Relaxed structures: LaAu3SiAl

In LaAu3SiAl, a fraction x of the Si atoms was replaced by Sn. Every composition used one cell of 12 atoms with 2 of these sites, and the atoms and the lattice relaxed.

LaAu3SnAl (P2/m), relaxed in PBE (GPAW):
{"group": "P2/m", "cell": {"a": 5.494, "b": 4.605, "c": 5.818, "beta": 116.26}, "sites": [["Al", "1h", 0.5, 0.5, 0.5], ["Au", "1f", 0, 0.5, 0.5], ["Au", "2m", 0.3378, 0, 0.6381], ["La", "1a", 0, 0, 0], ["Sn", "1e", 0.5, 0.5, 0]]}
